Relaxed structures: TiCoNiCu

In TiCoNiCu, one Ni atom in 8 was replaced by Pt or Au. All runs used one cell of 32 atoms, in which the atoms and the lattice relaxed.

TiCoNiCu (Pmmm), relaxed in r2SCAN:
{"group": "Pmmm", "cell": {"a": 3.338, "b": 3.636, "c": 3.815}, "sites": [["Co", "1f", 0.5, 0.5, 0], ["Cu", "1g", 0, 0.5, 0.5], ["Ni", "1d", 0.5, 0, 0.5], ["Ti", "1a", 0, 0, 0]]}

Pt substituting for Ni in TiCoNiCu (Pmmm), 1 in 8, relaxed in r2SCAN:
{"group": "Fmmm", "cell": {"a": 7.663, "b": 13.438, "c": 14.61}, "sites": [["Co", "16j", 0.25, 0.25, 0.1251], ["Co", "16n", 0.2475, 0, 0.3733], ["Cu", "16m", 0, 0.1252, 0.3745], ["Cu", "16m", 0, 0.1278, 0.1275], ["Ni", "4b", 0, 0, 0.5], ["Ni", "8c", 0, 0.25, 0.25], ["Ni", "8h", 0, 0.2494, 0], ["Ni", "8i", 0, 0, 0.2502], ["Pt", "4a", 0, 0, 0], ["Ti", "16k", 0.25, 0.1242, 0.25], ["Ti", "16o", 0.2444, 0.1279, 0.5]]}

Pt substituting for Ni in TiCoNiCu (Pmmm), 1 in 8, relaxed in PBEsol:
{"group": "Fmmm", "cell": {"a": 7.617, "b": 13.434, "c": 14.519}, "sites": [["Co", "16j", 0.25, 0.25, 0.1252], ["Co", "16n", 0.2475, 0, 0.3734], ["Cu", "16m", 0, 0.1252, 0.3745], ["Cu", "16m", 0, 0.1277, 0.1274], ["Ni", "4b", 0, 0, 0.5], ["Ni", "8c", 0, 0.25, 0.25], ["Ni", "8h", 0, 0.2494, 0], ["Ni", "8i", 0, 0, 0.2502], ["Pt", "4a", 0, 0, 0], ["Ti", "16k", 0.25, 0.1241, 0.25], ["Ti", "16o", 0.2446, 0.128, 0.5]]}

Pt substituting for Ni in TiCoNiCu (Pmmm), 1 in 8, relaxed in HSE06:
{"group": "Fmmm", "cell": {"a": 7.714, "b": 13.231, "c": 14.711}, "sites": [["Co", "16j", 0.25, 0.25, 0.1248], ["Co", "16n", 0.2482, 0, 0.1271], ["Cu", "16m", 0, 0.1252, 0.1255], ["Cu", "16m", 0, 0.1278, 0.3725], ["Ni", "4a", 0, 0, 0], ["Ni", "8c", 0, 0.25, 0.25], ["Ni", "8h", 0, 0.2493, 0.5], ["Ni", "8i", 0, 0, 0.2498], ["Pt", "4b", 0, 0, 0.5], ["Ti", "16k", 0.25, 0.124, 0.25], ["Ti", "16o", 0.2445, 0.128, 0]]}

Au substituting for Ni in TiCoNiCu (Pmmm), 1 in 8, relaxed in r2SCAN:
{"group": "Fmmm", "cell": {"a": 7.713, "b": 13.458, "c": 14.586}, "sites": [["Au", "4a", 0, 0, 0], ["Co", "16j", 0.25, 0.25, 0.1253], ["Co", "16n", 0.2459, 0, 0.3735], ["Cu", "16m", 0, 0.1255, 0.3741], ["Cu", "16m", 0, 0.1283, 0.1277], ["Ni", "4b", 0, 0, 0.5], ["Ni", "8c", 0, 0.25, 0.25], ["Ni", "8h", 0, 0.2481, 0], ["Ni", "8i", 0, 0, 0.2498], ["Ti", "16k", 0.25, 0.124, 0.25], ["Ti", "16o", 0.2395, 0.13, 0.5]]}

Au substituting for Ni in TiCoNiCu (Pmmm), 1 in 8, relaxed in PBEsol:
{"group": "Fmmm", "cell": {"a": 7.664, "b": 13.455, "c": 14.493}, "sites": [["Au", "4b", 0, 0, 0.5], ["Co", "16j", 0.25, 0.25, 0.1254], ["Co", "16n", 0.2459, 0, 0.1265], ["Cu", "16m", 0, 0.1254, 0.1259], ["Cu", "16m", 0, 0.1282, 0.3724], ["Ni", "4a", 0, 0, 0], ["Ni", "8c", 0, 0.25, 0.25], ["Ni", "8h", 0, 0.2481, 0.5], ["Ni", "8i", 0, 0, 0.2502], ["Ti", "16k", 0.25, 0.124, 0.25], ["Ti", "16o", 0.2399, 0.13, 0]]}

Au substituting for Ni in TiCoNiCu (Pmmm), 1 in 8, relaxed in HSE06:
{"group": "Fmmm", "cell": {"a": 7.796, "b": 13.216, "c": 14.672}, "sites": [["Au", "4a", 0, 0, 0], ["Co", "16j", 0.25, 0.25, 0.1248], ["Co", "16n", 0.2469, 0, 0.3732], ["Cu", "16m", 0, 0.1255, 0.3741], ["Cu", "16m", 0, 0.1283, 0.1278], ["Ni", "4b", 0, 0, 0.5], ["Ni", "8c", 0, 0.25, 0.25], ["Ni", "8h", 0, 0.2478, 0], ["Ni", "8i", 0, 0, 0.25], ["Ti", "16k", 0.25, 0.1238, 0.25], ["Ti", "16o", 0.2384, 0.1302, 0.5]]}
